Relaxed structures: Cu2CdGeS2Se2

In Cu2CdGeS2Se2, one Cu atom in 8 was replaced by Zn or Pb. All runs used one cell of 32 atoms, in which the atoms and the lattice relaxed.

Cu2CdGeS2Se2 (C2), relaxed in LDA (CP2K):
{"group": "C2", "cell": {"a": 11.942, "b": 5.536, "c": 5.554, "beta": 116.97}, "sites": [["Cd", "2a", 0, 0.4985, 0], ["Cu", "4c", 0.2499, 0.4971, 0.7212], ["Ge", "2b", 0, 0.0158, 0.5], ["S", "4c", 0.1328, 0.2342, 0.4009], ["Se", "4c", 0.1399, 0.7753, 0.8675]]}

Zn substituting for Cu in Cu2CdGeS2Se2 (C2), 1 in 8, relaxed in r2SCAN (our DFT code):
32
Lattice="2.5632 5.6575 -5.055 -2.566 5.6588 5.0549 12.1773 -0.003 -0.0149" pbc="T T T"
Zn 4.915 5.684 -3.699
S 9.268 4.172 -3.034
S 3.106 7.038 -3.041
Ge 7.398 2.908 -2.556
Ge 13.436 5.701 -2.542
S 5.49 4.183 -1.99
S 11.61 6.985 -2.043
Cu 3.701 2.864 -1.44
Cu 9.866 5.651 -1.41
Cu 3.801 8.47 -1.39
Se 8.12 1.563 -0.666
Se 8.117 7.192 -0.668
Se 1.993 9.99 -0.687
Se 1.993 4.381 -0.646
Cd 12.123 2.823 -0.063
Cd 6.092 5.64 0.04
Cd 12.139 8.404 0.007
Cd 6.162 11.248 -0.012
Se 4.139 1.576 0.633
Se 4.06 7.188 0.646
Se 10.156 10.029 0.632
Se 10.133 4.389 0.67
Cu 8.418 2.814 1.406
Cu 2.336 5.655 1.414
Cu 8.429 8.483 1.389
S 6.66 4.136 2.024
S 0.593 6.988 2.038
Ge 10.878 5.77 2.505
Ge 4.81 2.91 2.562
S 2.952 4.159 3.021
S 9.001 6.987 3.009
Cu 7.252 5.65 3.626

Zn substituting for Cu in Cu2CdGeS2Se2 (C2), 1 in 8, relaxed in PBEsol (our DFT code):
32
Lattice="2.5376 5.6083 -5.0177 -2.5415 5.6108 5.0184 12.0977 -0.0042 0.0051" pbc="T T T"
Zn 4.881 5.63 -3.673
S 9.213 4.141 -2.998
S 3.1 6.99 -3.007
Ge 7.347 2.873 -2.526
Ge 13.34 5.648 -2.502
S 5.448 4.143 -1.963
S 11.499 6.937 -2.012
Cu 3.68 2.836 -1.424
Cu 9.796 5.597 -1.383
Cu 3.773 8.403 -1.373
Se 1.978 9.882 -0.673
Se 8.076 1.539 -0.632
Se 1.998 4.336 -0.617
Se 8.08 7.116 -0.624
Cd 12.059 2.788 -0.032
Cd 6.06 5.587 0.049
Cd 12.043 8.329 0.021
Cd 6.107 11.146 0.001
Se 4.109 1.56 0.607
Se 4.027 7.121 0.636
Se 10.067 9.935 0.625
Se 10.061 4.336 0.66
Cu 8.364 2.794 1.407
Cu 2.317 5.612 1.407
Cu 8.371 8.405 1.397
S 6.646 4.12 2.02
S 0.607 6.946 2.016
Ge 10.811 5.717 2.504
Ge 4.781 2.888 2.557
S 2.911 4.149 3.01
S 8.932 6.941 3.012
Cu 7.215 5.604 3.615

Zn substituting for Cu in Cu2CdGeS2Se2 (C2), 1 in 8, relaxed in r2SCAN+rVV10 (our DFT code):
32
Lattice="2.5518 5.6357 -5.0342 -2.5567 5.6393 5.0357 12.1052 -0.0053 -0.0265" pbc="T T T"
Zn 4.886 5.665 -3.685
S 9.225 4.158 -3.03
S 3.083 7.015 -3.034
Ge 7.354 2.898 -2.552
Ge 13.359 5.675 -2.544
S 5.45 4.176 -1.983
S 11.547 6.958 -2.042
Cu 3.678 2.854 -1.433
Cu 9.814 5.627 -1.412
Cu 3.777 8.435 -1.387
Se 8.08 1.553 -0.665
Se 8.076 7.163 -0.673
Se 1.985 9.954 -0.685
Se 1.977 4.364 -0.643
Cd 12.04 2.813 -0.079
Cd 6.055 5.622 0.037
Cd 12.072 8.37 -0.001
Cd 6.127 11.206 -0.016
Se 4.112 1.569 0.622
Se 4.026 7.157 0.634
Se 10.096 9.989 0.618
Se 10.063 4.374 0.659
Cu 8.365 2.798 1.393
Cu 2.318 5.631 1.406
Cu 8.379 8.449 1.371
S 6.619 4.118 2.01
S 0.588 6.961 2.034
Ge 4.777 2.897 2.545
Ge 10.811 5.746 2.486
S 2.928 4.144 3.005
S 8.942 6.958 2.984
Cu 7.204 5.625 3.604

Zn substituting for Cu in Cu2CdGeS2Se2 (C2), 1 in 8, relaxed in HSE06 (our DFT code):
32
Lattice="2.5762 5.6867 -5.0757 -2.5783 5.6921 5.0806 12.2263 -0.0023 -0.0206" pbc="T T T"
Zn 4.949 5.704 -3.725
S 9.266 4.185 -3.064
S 3.101 7.041 -3.057
Ge 7.43 2.922 -2.565
Ge 13.495 5.734 -2.56
S 11.694 7.006 -2.051
S 5.548 4.198 -2.008
Cu 3.721 2.863 -1.448
Cu 9.892 5.681 -1.42
Cu 3.817 8.513 -1.384
Se 8.13 1.576 -0.688
Se 2.005 4.428 -0.683
Se 8.138 7.235 -0.676
Se 1.976 10.059 -0.714
Cd 12.2 2.857 -0.052
Cd 6.123 5.681 0.042
Cd 12.17 8.457 -0.005
Cd 6.168 11.315 -0.019
Se 4.153 1.574 0.64
Se 10.203 4.423 0.698
Se 4.091 7.243 0.679
Se 10.208 10.103 0.667
Cu 8.453 2.834 1.401
Cu 2.349 5.692 1.425
Cu 8.458 8.523 1.398
S 6.669 4.168 2.019
S 0.541 7.009 2.034
Ge 10.917 5.799 2.515
Ge 4.829 2.931 2.569
S 2.977 4.183 3.048
S 9.091 7.021 3.048
Cu 7.278 5.693 3.642

Zn substituting for Cu in Cu2CdGeS2Se2 (C2), 1 in 8, relaxed in LDA (CP2K):
32
Lattice="2.5184 5.5673 -4.9805 -2.5192 5.5662 4.9788 12.0115 -0.001 0.0115" pbc="T T T"
Zn 4.84 5.594 -3.639
S 9.152 4.109 -2.965
S 3.069 6.937 -2.981
Ge 7.296 2.856 -2.502
Ge 13.247 5.61 -2.479
S 5.399 4.11 -1.956
S 11.429 6.877 -1.994
Cu 3.646 2.815 -1.409
Cu 9.729 5.559 -1.362
Cu 3.75 8.34 -1.36
Se 1.976 9.822 -0.678
Se 8.021 1.529 -0.623
Se 1.977 4.311 -0.62
Se 8.021 7.071 -0.628
Cd 11.97 2.778 -0.034
Cd 6.013 5.553 0.047
Cd 11.975 8.281 0.028
Cd 6.068 11.071 0.005
Se 4.075 1.554 0.609
Se 3.996 7.071 0.635
Se 10.004 9.864 0.632
Se 9.987 4.31 0.671
Cu 8.308 2.768 1.402
Cu 2.306 5.566 1.394
Cu 8.318 8.342 1.385
S 6.594 4.078 2.013
S 0.599 6.877 2.01
Ge 4.75 2.865 2.535
Ge 10.736 5.675 2.488
S 2.902 4.107 2.981
S 8.874 6.874 2.981
Cu 7.165 5.556 3.596

Pb substituting for Cu in Cu2CdGeS2Se2 (C2), 1 in 8, relaxed in r2SCAN (our DFT code):
32
Lattice="2.4888 5.7193 -5.0789 -2.6457 5.6986 4.9759 12.4138 -0.1697 0.0987" pbc="T T T"
Pb 4.743 5.848 -3.155
S 2.513 7.571 -3.06
S 9.334 4.021 -3.028
Ge 13.473 5.735 -2.502
S 11.587 6.89 -1.975
S 5.839 3.731 -1.68
Cu 3.726 2.805 -1.504
Cu 9.824 5.558 -1.428
Cu 3.701 8.563 -1.308
Se 2.023 4.481 -0.836
Se 8.133 7.177 -0.729
Se 1.903 10.144 -0.678
Se 8.346 1.301 -0.598
Cd 12.234 2.885 -0.186
Cd -0.107 8.528 -0.065
Cd 6.083 11.211 -0.066
Cd 6.27 5.522 0.136
Se 4.303 1.589 0.588
Se 10.179 4.314 0.621
Se 4.157 7.089 0.601
Se 10.266 9.988 0.64
Cu 2.329 5.622 1.348
Cu 8.496 8.438 1.34
Cu 8.578 2.668 1.447
S 0.571 7 1.865
S 6.843 4.024 2.095
Ge 4.908 2.89 2.546
Ge 11.046 5.635 2.51
Ge 4.971 8.326 2.518
S 9.146 6.932 2.938
S 2.957 4.098 2.951
Cu 7.495 5.548 3.655

Pb substituting for Cu in Cu2CdGeS2Se2 (C2), 1 in 8, relaxed in PBEsol (our DFT code):
32
Lattice="2.4676 5.664 -5.0204 -2.6217 5.6588 4.9365 12.3258 -0.1662 0.1085" pbc="T T T"
Pb 4.66 5.815 -3.069
S 9.297 3.995 -2.982
S 2.47 7.564 -3.014
Ge 13.379 5.686 -2.461
S 11.485 6.842 -1.927
S 5.767 3.69 -1.65
Cu 3.692 2.761 -1.469
Cu 9.752 5.512 -1.392
Cu 3.684 8.472 -1.296
Se 2.041 4.435 -0.801
Se 8.093 7.11 -0.682
Se 1.915 10.072 -0.664
Se 8.302 1.278 -0.557
Cd 12.172 2.872 -0.189
Cd -0.088 8.469 -0.068
Cd 6.035 11.123 -0.033
Cd 6.216 5.475 0.12
Se 4.245 1.558 0.587
Se 10.108 4.269 0.628
Se 4.111 7.011 0.581
Se 10.191 9.882 0.644
Cu 2.313 5.573 1.346
Cu 8.52 2.645 1.447
Cu 8.44 8.365 1.354
S 0.585 6.946 1.854
S 6.829 4.013 2.07
Ge 4.877 2.884 2.53
Ge 10.977 5.592 2.502
Ge 4.941 8.255 2.504
S 2.913 4.088 2.944
S 9.077 6.874 2.936
Cu 7.444 5.5 3.641

Pb substituting for Cu in Cu2CdGeS2Se2 (C2), 1 in 8, relaxed in r2SCAN+rVV10 (our DFT code):
32
Lattice="2.4691 5.6981 -5.0543 -2.6318 5.6698 4.9397 12.3408 -0.1763 0.1025" pbc="T T T"
Pb 4.705 5.854 -3.075
S 2.481 7.573 -3.055
S 9.278 3.997 -3.019
Ge 13.393 5.716 -2.498
S 11.512 6.857 -1.965
S 5.803 3.699 -1.672
Cu 3.693 2.79 -1.502
Cu 9.756 5.532 -1.43
Cu 3.661 8.531 -1.288
Se 2.02 4.47 -0.848
Se 8.078 7.144 -0.738
Se 8.298 1.277 -0.595
Se 1.899 10.119 -0.63
Cd 12.164 2.879 -0.205
Cd -0.1 8.492 -0.071
Cd 6.025 11.16 -0.072
Cd 6.239 5.483 0.134
Se 4.255 1.577 0.577
Se 10.107 4.288 0.605
Se 4.129 7.041 0.585
Se 10.206 9.938 0.622
Cu 2.311 5.583 1.336
Cu 8.448 8.397 1.318
Cu 8.53 2.64 1.433
S 0.563 6.955 1.842
S 6.808 3.992 2.081
Ge 4.873 2.874 2.522
Ge 10.983 5.582 2.502
Ge 4.943 8.272 2.492
S 2.931 4.07 2.926
S 9.097 6.892 2.902
Cu 7.461 5.513 3.629

Pb substituting for Cu in Cu2CdGeS2Se2 (C2), 1 in 8, relaxed in LDA (CP2K):
32
Lattice="2.435 5.6193 -4.9767 -2.5979 5.6206 4.8954 12.221 -0.1758 0.1237" pbc="T T T"
Pb 4.62 5.764 -3.053
S 2.466 7.495 -2.988
S 9.207 3.945 -2.93
Ge 13.264 5.643 -2.425
S 11.39 6.783 -1.897
S 5.708 3.653 -1.657
Cu 3.647 2.737 -1.454
Cu 9.662 5.469 -1.365
Cu 3.652 8.399 -1.271
Se 2.025 4.411 -0.798
Se 8.019 7.061 -0.67
Se 1.907 10.002 -0.649
Se 8.221 1.257 -0.541
Cd 12.074 2.845 -0.18
Cd -0.091 8.422 -0.052
Cd 5.954 11.041 -0.005
Cd 6.144 5.44 0.107
Se 4.189 1.552 0.593
Se 10.026 4.228 0.638
Se 4.068 6.961 0.601
Se 10.097 9.812 0.661
Cu 2.288 5.524 1.338
Cu 8.446 2.617 1.442
Cu 8.367 8.3 1.356
S 0.566 6.878 1.851
S 6.76 3.974 2.055
Ge 4.835 2.859 2.518
Ge 10.875 5.533 2.5
Ge 4.892 8.186 2.503
S 2.897 4.05 2.925
S 8.997 6.805 2.917
Cu 7.372 5.446 3.621
